Crystal record: CdGe2O5 (C2/c)

This crystal was built from CaGe2O5 (C2/c) by replacing Ca by Cd.

HSE06: hybrid DFT (our DFT code), gave the structure
r2SCAN: meta-GGA DFT (our DFT code), relaxed for itself
SevenNet-0: machine-learned potential, relaxed for itself
DD-RSH-CAM: dielectric-dependent hybrid DFT (VASP), at the HSE06 geometry

Computing times, on virtual CPUs of a shared AMD EPYC server
Method | k-points | One run
HSE06 (our DFT code) | 5×5×4 | 2 min on 4 CPUs
r2SCAN (our DFT code) | 5×5×4 | 58 s on 1 CPU
r2SCAN (our DFT code, second run) | 5×5×4 | 39 s on 1 CPU
DD-RSH-CAM (VASP) | 3×3×2 | not given
HSE06+BSE (VASP) | 5×5×4 | not given
SevenNet-0 | n/a | under 1 s on 1 CPU
One run is the wall time to compute the 16-atom cell from scratch, at fixed geometry with those k-points, plus any analysis of its bands, orbitals and charges, which differs between methods. One run of DD-RSH-CAM (VASP) leaves out the run for its permittivity. The time of a method with +BSE in its name includes its semilocal bands and screening, but not the run whose gap it borrows.

The DD-RSH-CAM k-mesh misses a band edge, which was reached by a step of 0.11 eV along the r2SCAN bands. DD-RSH-CAM is a range-separated dielectric-dependent hybrid on PBE, with full exact exchange at short range and a share 1/ε∞ at long range. Its range is here the published mean, and isn't fitted. By the cell's electronic permittivity in r2SCAN, 1/ε∞ is 26.1%.

Property | HSE06 | r2SCAN | SevenNet-0 | DD-RSH-CAM
Band gap (eV) | 3.58 | 2.44 | n/a | 5.18
Formation energy (eV/atom) | −1.569 | −1.703 | −1.548 | n/a
Volume per atom (Å³) | 11.40 | 11.31 | 11.90 | n/a
Harmonic-mean electron mass (m_e) | n/a | 0.264 | n/a | n/a
Highest TO phonon at Γ (cm⁻¹) | 889 | 877 | 804 | n/a

Excitons were added by the Bethe-Salpeter equation (HSE06+BSE, in VASP), on r2SCAN bands moved rigidly to the gap of HSE06. The equation's k-mesh and limited bands can put its refractive index 5% off, or 10% near the absorption edge. HSE06's gap is often 1 to 3 eV too narrow in a wide-gap crystal, and about 1 eV in a thin film, which puts the excitons too low by as much, and an index up to 15% too high. In HSE06+BSE, the mean refractive index at 589 nm is 1.99.

At 0 K, HSE06 finds no imaginary vibration at the zone centre, though PBEsol in our DFT code finds a vibration that is very soft or unstable.

{"space_group": "C2/c (No. 15)", "abc_angstrom": [6.619, 8.67, 6.979], "angles": [90, 114.41, 90], "sites": [["O", "4e", 0, 0.0697, 0.75], ["O", "8f", 0.0998, 0.2045, 0.1022], ["O", "8f", 0.3053, 0.0514, 0.5822], ["Cd", "4e", 0, 0.6756, 0.25], ["Ge", "4a", 0, 0, 0], ["Ge", "4e", 0, 0.3191, 0.25]]}

Cd has 7 O at 2.21 to 2.49 Å.